Relaxed structures: Rb2NiF6

In Rb2NiF6, every Rb atom was replaced by Na, K or Cs. Each began in the structure of Rb2NiF6, and the atoms and the lattice relaxed within its symmetry.

Rb2NiF6 (Fm-3m), relaxed in PBE (VASP):
{"group": "Fm-3m", "cell": {"a": 8.624}, "sites": [["F", "24e", 0, 0, 0.2103], ["Ni", "4a", 0, 0, 0], ["Rb", "8c", 0.25, 0.25, 0.25]]}

Rb2NiF6 (Fm-3m), relaxed in PBEsol (SIESTA):
{"group": "Fm-3m", "cell": {"a": 8.352}, "sites": [["F", "24e", 0, 0, 0.215], ["Ni", "4a", 0, 0, 0], ["Rb", "8c", 0.25, 0.25, 0.25]]}

Na2NiF6 (Fm-3m), unstable to distortion according to a learned potential, relaxed in PBEsol (SIESTA):
{"group": "Fm-3m", "cell": {"a": 7.51}, "sites": [["F", "24e", 0, 0, 0.2375], ["Na", "8c", 0.25, 0.25, 0.25], ["Ni", "4a", 0, 0, 0]]}

K2NiF6 (Fm-3m), relaxed in PBE (VASP):
{"group": "Fm-3m", "cell": {"a": 8.274}, "sites": [["F", "24e", 0, 0, 0.2188], ["K", "8c", 0.25, 0.25, 0.25], ["Ni", "4a", 0, 0, 0]]}

K2NiF6 (Fm-3m), relaxed in PBEsol (SIESTA):
{"group": "Fm-3m", "cell": {"a": 8.021}, "sites": [["F", "24e", 0, 0, 0.2235], ["K", "8c", 0.25, 0.25, 0.25], ["Ni", "4a", 0, 0, 0]]}

Cs2NiF6 (Fm-3m), relaxed in PBE (VASP):
{"group": "Fm-3m", "cell": {"a": 9.081}, "sites": [["Cs", "8c", 0.25, 0.25, 0.25], ["F", "24e", 0, 0, 0.2], ["Ni", "4a", 0, 0, 0]]}

Cs2NiF6 (Fm-3m), relaxed in PBEsol (SIESTA):
{"group": "Fm-3m", "cell": {"a": 8.739}, "sites": [["Cs", "8c", 0.25, 0.25, 0.25], ["F", "24e", 0, 0, 0.2056], ["Ni", "4a", 0, 0, 0]]}

K2NiF6 (Fm-3m), held on the lattice of Rb2NiF6, relaxed in PBE (VASP):
{"group": "Fm-3m", "cell": {"a": 8.631}, "sites": [["F", "24e", 0, 0, 0.2104], ["K", "8c", 0.25, 0.25, 0.25], ["Ni", "4a", 0, 0, 0]]}

K2NiF6 (Fm-3m), held on the lattice of Rb2NiF6, relaxed in PBEsol (SIESTA):
{"group": "Fm-3m", "cell": {"a": 8.349}, "sites": [["F", "24e", 0, 0, 0.2153], ["K", "8c", 0.25, 0.25, 0.25], ["Ni", "4a", 0, 0, 0]]}
